Relaxed structures: Mo

Films of Mo with (001) faces were cut to different thicknesses. Each has the bulk's composition, and bare surfaces. The in-plane lattice was held at the bulk's, and all atoms relaxed.

Mo (Pm-3n), relaxed in r2SCAN:
{"group": "Pm-3n", "cell": {"a": 5.027}, "sites": [["Mo", "2a", 0, 0, 0], ["Mo", "6c", 0, 0.5, 0.25]]}

Mo (Pm-3n), relaxed in r2SCAN+SOC:
{"group": "Pm-3n", "cell": {"a": 5.028}, "sites": [["Mo", "2a", 0, 0, 0], ["Mo", "6c", 0, 0.5, 0.25]]}

The (001) surface of Mo (Pm-3n), 3.1 Å film, relaxed in r2SCAN:
5
Lattice="5.0271 0 0 0 5.0271 0 0 0 15.4979" pbc="T T F"
Mo 0 2.514 6.649
Mo 0 0 7.749
Mo 2.514 1.335 7.749
Mo 2.514 3.692 7.749
Mo 0 2.514 8.849

The (001) surface of Mo (Pm-3n), 3.1 Å film, relaxed in PBEsol:
5
Lattice="4.9946 0 0 0 4.9946 0 0 0 15.4979" pbc="T T F"
Mo 0 2.497 6.651
Mo 0 0 7.749
Mo 2.497 1.321 7.749
Mo 2.497 3.674 7.749
Mo 0 2.497 8.847

The (001) surface of Mo (Pm-3n), 3.1 Å film, relaxed in r2SCAN+SOC:
5
Lattice="5.0278 0 0 0 5.0278 0 0 0 15.4979" pbc="T T F"
Mo 0 2.514 6.648
Mo 0 0 7.749
Mo 2.514 1.335 7.749
Mo 2.514 3.692 7.749
Mo 0 2.514 8.849

The (001) surface of Mo (Pm-3n), 5.6 Å film, relaxed in r2SCAN:
9
Lattice="5.0271 0 0 0 5.0271 0 0 0 17.9958" pbc="T T F"
Mo 0 2.514 6.612
Mo 0 0 7.549
Mo 2.514 1.262 7.87
Mo 2.514 3.765 7.87
Mo 0 2.514 8.998
Mo 1.251 0 10.126
Mo 3.776 0 10.126
Mo 2.514 2.514 10.447
Mo 0 2.514 11.384

The (001) surface of Mo (Pm-3n), 5.6 Å film, relaxed in PBEsol:
9
Lattice="4.9946 0 0 0 4.9946 0 0 0 17.9958" pbc="T T F"
Mo 0 2.497 6.635
Mo 0 0 7.558
Mo 2.497 1.255 7.877
Mo 2.497 3.74 7.877
Mo 0 2.497 8.998
Mo 1.243 0 10.119
Mo 3.752 0 10.119
Mo 2.497 2.497 10.438
Mo 0 2.497 11.361

The (001) surface of Mo (Pm-3n), 5.6 Å film, relaxed in r2SCAN+SOC:
9
Lattice="5.0278 0 0 0 5.0278 0 0 0 17.9958" pbc="T T F"
Mo 0 2.514 6.61
Mo 0 0 7.549
Mo 2.514 1.262 7.871
Mo 2.514 3.765 7.871
Mo 0 2.514 8.998
Mo 1.251 0 10.125
Mo 3.776 0 10.125
Mo 2.514 2.514 10.447
Mo 0 2.514 11.386

The (001) surface of Mo (Pm-3n), 8.1 Å film, relaxed in r2SCAN:
13
Lattice="5.0271 0 0 0 5.0271 0 0 0 20.4937" pbc="T T F"
Mo 0 2.514 6.665
Mo 0 0 7.672
Mo 2.514 1.248 7.799
Mo 2.514 3.78 7.799
Mo 0 2.514 8.975
Mo 1.246 0 10.247
Mo 3.781 0 10.247
Mo 2.514 2.514 10.247
Mo 0 2.514 11.519
Mo 2.514 1.248 12.695
Mo 2.514 3.78 12.695
Mo 0 0 12.822
Mo 0 2.514 13.829

The (001) surface of Mo (Pm-3n), 8.1 Å film, relaxed in PBEsol:
13
Lattice="4.9946 0 0 0 4.9946 0 0 0 20.4937" pbc="T T F"
Mo 0 2.497 6.686
Mo 0 0 7.686
Mo 2.497 1.242 7.813
Mo 2.497 3.753 7.813
Mo 0 2.497 8.99
Mo 1.239 0 10.247
Mo 3.756 0 10.247
Mo 2.497 2.497 10.247
Mo 0 2.497 11.504
Mo 2.497 1.242 12.681
Mo 2.497 3.753 12.681
Mo 0 0 12.807
Mo 0 2.497 13.808

The (001) surface of Mo (Pm-3n), 8.1 Å film, relaxed in r2SCAN+SOC:
13
Lattice="5.0278 0 0 0 5.0278 0 0 0 20.4937" pbc="T T F"
Mo 0 2.514 6.663
Mo 0 0 7.671
Mo 2.514 1.248 7.798
Mo 2.514 3.78 7.798
Mo 0 2.514 8.974
Mo 1.246 0 10.247
Mo 3.782 0 10.247
Mo 2.514 2.514 10.247
Mo 0 2.514 11.52
Mo 2.514 1.248 12.695
Mo 2.514 3.78 12.695
Mo 0 0 12.822
Mo 0 2.514 13.831

The (001) surface of Mo (Pm-3n), 10.6 Å film, relaxed in r2SCAN:
17
Lattice="5.0271 0 0 0 5.0271 0 0 0 22.9917" pbc="T T F"
Mo 0 2.514 6.64
Mo 0 0 7.639
Mo 2.514 1.252 7.783
Mo 2.514 3.775 7.783
Mo 0 2.514 8.976
Mo 1.252 0 10.213
Mo 3.775 0 10.213
Mo 2.514 2.514 10.28
Mo 0 2.514 11.496
Mo 0 0 12.711
Mo 2.514 1.262 12.779
Mo 2.514 3.766 12.779
Mo 0 2.514 14.016
Mo 1.262 0 15.209
Mo 3.765 0 15.209
Mo 2.514 2.514 15.353
Mo 0 2.514 16.352

The (001) surface of Mo (Pm-3n), 10.6 Å film, relaxed in PBEsol:
17
Lattice="4.9946 0 0 0 4.9946 0 0 0 22.9917" pbc="T T F"
Mo 0 2.497 6.673
Mo 0 0 7.657
Mo 2.497 1.245 7.806
Mo 2.497 3.75 7.806
Mo 0 2.497 8.996
Mo 1.243 0 10.218
Mo 3.751 0 10.218
Mo 2.497 2.497 10.289
Mo 0 2.497 11.496
Mo 0 0 12.702
Mo 2.497 1.254 12.773
Mo 2.497 3.74 12.773
Mo 0 2.497 13.996
Mo 1.253 0 15.186
Mo 3.742 0 15.186
Mo 2.497 2.497 15.334
Mo 0 2.497 16.318

The (001) surface of Mo (Pm-3n), 10.6 Å film, relaxed in r2SCAN+SOC:
17
Lattice="5.0278 0 0 0 5.0278 0 0 0 22.9917" pbc="T T F"
Mo 0 2.514 6.638
Mo 0 0 7.639
Mo 2.514 1.252 7.783
Mo 2.514 3.776 7.783
Mo 0 2.514 8.975
Mo 1.252 0 10.213
Mo 3.776 0 10.213
Mo 2.514 2.514 10.28
Mo 0 2.514 11.496
Mo 0 0 12.712
Mo 2.514 1.262 12.778
Mo 2.514 3.766 12.778
Mo 0 2.514 14.016
Mo 1.262 0 15.209
Mo 3.766 0 15.209
Mo 2.514 2.514 15.353
Mo 0 2.514 16.354
